Relaxed structures: Zr2Ti2BiSb

In Zr2Ti2BiSb, every Zr atom was replaced by Sc, Nb or Hf. Each began in the structure of Zr2Ti2BiSb, and the atoms and the lattice relaxed within its symmetry.

Zr2Ti2BiSb (I4mm), relaxed in PBEsol (our DFT code):
{"group": "I4mm", "cell": {"a": 3.968, "c": 15.664}, "sites": [["Bi", "2a", 0, 0, 0.1934], ["Sb", "2a", 0, 0, 0.4538], ["Ti", "4b", 0, 0.5, 0.3267], ["Zr", "2a", 0, 0, 0.0005], ["Zr", "2a", 0, 0, 0.641]]}

Zr2Ti2BiSb (I4mm), relaxed in LDA (VASP):
{"group": "I4mm", "cell": {"a": 3.935, "c": 15.59}, "sites": [["Bi", "2a", 0, 0, 0.1937], ["Sb", "2a", 0, 0, 0.4536], ["Ti", "4b", 0, 0.5, 0.3265], ["Zr", "2a", 0, 0, 0.0011], ["Zr", "2a", 0, 0, 0.6407]]}

Zr2Ti2BiSb (I4mm), relaxed in r2SCAN-L (VASP):
{"group": "I4mm", "cell": {"a": 4.021, "c": 15.765}, "sites": [["Bi", "2a", 0, 0, 0.1931], ["Sb", "2a", 0, 0, 0.4541], ["Ti", "4b", 0, 0.5, 0.3269], ["Zr", "2a", 0, 0, 0.6416], ["Zr", "2a", 0, 0, 0.9997]]}

Zr2Ti2BiSb (I4mm), relaxed in HSE06 (our DFT code):
{"group": "I4mm", "cell": {"a": 3.975, "c": 15.866}, "sites": [["Bi", "2a", 0, 0, 0.1943], ["Sb", "2a", 0, 0, 0.4527], ["Ti", "4b", 0, 0.5, 0.3266], ["Zr", "2a", 0, 0, 0.003], ["Zr", "2a", 0, 0, 0.6388]]}

Sc2Ti2BiSb (I4mm), relaxed in r2SCAN-L (VASP):
{"group": "I4mm", "cell": {"a": 4.084, "c": 15.49}, "sites": [["Bi", "2a", 0, 0, 0.188], ["Sb", "2a", 0, 0, 0.4584], ["Sc", "2a", 0, 0, 0.6491], ["Sc", "2a", 0, 0, 0.9925], ["Ti", "4b", 0, 0.5, 0.3271]]}

Sc2Ti2BiSb (I4mm), relaxed in HSE06 (our DFT code):
{"group": "I4mm", "cell": {"a": 4.058, "c": 15.542}, "sites": [["Bi", "2a", 0, 0, 0.1897], ["Sb", "2a", 0, 0, 0.4567], ["Sc", "2a", 0, 0, 0.6471], ["Sc", "2a", 0, 0, 0.9946], ["Ti", "4b", 0, 0.5, 0.3271]]}

Sc2Ti2BiSb (I4mm), relaxed in LDA (SIESTA):
{"group": "I4mm", "cell": {"a": 3.991, "c": 15.35}, "sites": [["Bi", "2a", 0, 0, 0.1884], ["Sb", "2a", 0, 0, 0.4582], ["Sc", "2a", 0, 0, 0.6473], ["Sc", "2a", 0, 0, 0.9948], ["Ti", "4b", 0, 0.5, 0.3268]]}

Nb2Ti2BiSb (I4mm), unstable to distortion according to a learned potential, relaxed in r2SCAN-L (VASP):
{"group": "I4mm", "cell": {"a": 4.316, "c": 13.448}, "sites": [["Bi", "2a", 0, 0, 0.1751], ["Nb", "2a", 0, 0, 0.6916], ["Nb", "2a", 0, 0, 0.9555], ["Sb", "2a", 0, 0, 0.4692], ["Ti", "4b", 0, 0.5, 0.3254]]}

Nb2Ti2BiSb (I4mm), unstable to distortion according to a learned potential, relaxed in HSE06 (our DFT code):
{"group": "I4mm", "cell": {"a": 4.273, "c": 13.4}, "sites": [["Bi", "2a", 0, 0, 0.1757], ["Nb", "2a", 0, 0, 0.6898], ["Nb", "2a", 0, 0, 0.9574], ["Sb", "2a", 0, 0, 0.4687], ["Ti", "4b", 0, 0.5, 0.3252]]}

Nb2Ti2BiSb (I4mm), unstable to distortion according to a learned potential, relaxed in LDA (SIESTA):
{"group": "I4mm", "cell": {"a": 4.239, "c": 13.274}, "sites": [["Bi", "2a", 0, 0, 0.1738], ["Nb", "2a", 0, 0, 0.6916], ["Nb", "2a", 0, 0, 0.9554], ["Sb", "2a", 0, 0, 0.4705], ["Ti", "4b", 0, 0.5, 0.3254]]}

Hf2Ti2BiSb (I4mm), relaxed in LDA (VASP):
{"group": "I4mm", "cell": {"a": 3.911, "c": 15.455}, "sites": [["Bi", "2a", 0, 0, 0.1928], ["Hf", "2a", 0, 0, 0.0013], ["Hf", "2a", 0, 0, 0.64], ["Sb", "2a", 0, 0, 0.4545], ["Ti", "4b", 0, 0.5, 0.3268]]}

Hf2Ti2BiSb (I4mm), relaxed in r2SCAN-L (VASP):
{"group": "I4mm", "cell": {"a": 4.0, "c": 15.581}, "sites": [["Bi", "2a", 0, 0, 0.192], ["Hf", "2a", 0, 0, 0.6413], ["Hf", "2a", 0, 0, 0.9993], ["Sb", "2a", 0, 0, 0.4554], ["Ti", "4b", 0, 0.5, 0.3271]]}

Hf2Ti2BiSb (I4mm), relaxed in HSE06 (our DFT code):
{"group": "I4mm", "cell": {"a": 3.956, "c": 15.799}, "sites": [["Bi", "2a", 0, 0, 0.1942], ["Hf", "2a", 0, 0, 0.0037], ["Hf", "2a", 0, 0, 0.6376], ["Sb", "2a", 0, 0, 0.453], ["Ti", "4b", 0, 0.5, 0.3269]]}

Nb2Ti2BiSb (I4mm), held on the lattice of Zr2Ti2BiSb, relaxed in PBEsol (our DFT code):
{"group": "I4mm", "cell": {"a": 3.968, "c": 15.664}, "sites": [["Bi", "2a", 0, 0, 0.1889], ["Nb", "2a", 0, 0, 0.64], ["Nb", "2a", 0, 0, 0.9966], ["Sb", "2a", 0, 0, 0.459], ["Ti", "4b", 0, 0.5, 0.3289]]}

Nb2Ti2BiSb (I4mm), held on the lattice of Zr2Ti2BiSb, relaxed in r2SCAN (our DFT code):
{"group": "I4mm", "cell": {"a": 4.013, "c": 15.776}, "sites": [["Bi", "2a", 0, 0, 0.1885], ["Nb", "2a", 0, 0, 0.6406], ["Nb", "2a", 0, 0, 0.9959], ["Sb", "2a", 0, 0, 0.4593], ["Ti", "4b", 0, 0.5, 0.3289]]}

Nb2Ti2BiSb (I4mm), held on the lattice of Zr2Ti2BiSb, relaxed in r2SCAN-L (VASP):
{"group": "I4mm", "cell": {"a": 4.021, "c": 15.764}, "sites": [["Bi", "2a", 0, 0, 0.1876], ["Nb", "2a", 0, 0, 0.6434], ["Nb", "2a", 0, 0, 0.9918], ["Sb", "2a", 0, 0, 0.4608], ["Ti", "4b", 0, 0.5, 0.3293]]}

Nb2Ti2BiSb (I4mm), held on the lattice of Zr2Ti2BiSb, relaxed in HSE06 (our DFT code):
{"group": "I4mm", "cell": {"a": 3.974, "c": 15.872}, "sites": [["Bi", "2a", 0, 0, 0.1901], ["Nb", "2a", 0, 0, 0.0026], ["Nb", "2a", 0, 0, 0.6353], ["Sb", "2a", 0, 0, 0.4572], ["Ti", "4b", 0, 0.5, 0.3286]]}

Nb2Ti2BiSb (I4mm), held on the lattice of Zr2Ti2BiSb, relaxed in LDA (SIESTA):
{"group": "I4mm", "cell": {"a": 3.949, "c": 15.594}, "sites": [["Bi", "2a", 0, 0, 0.1888], ["Nb", "2a", 0, 0, 0.6403], ["Nb", "2a", 0, 0, 0.9963], ["Sb", "2a", 0, 0, 0.4592], ["Ti", "4b", 0, 0.5, 0.3288]]}
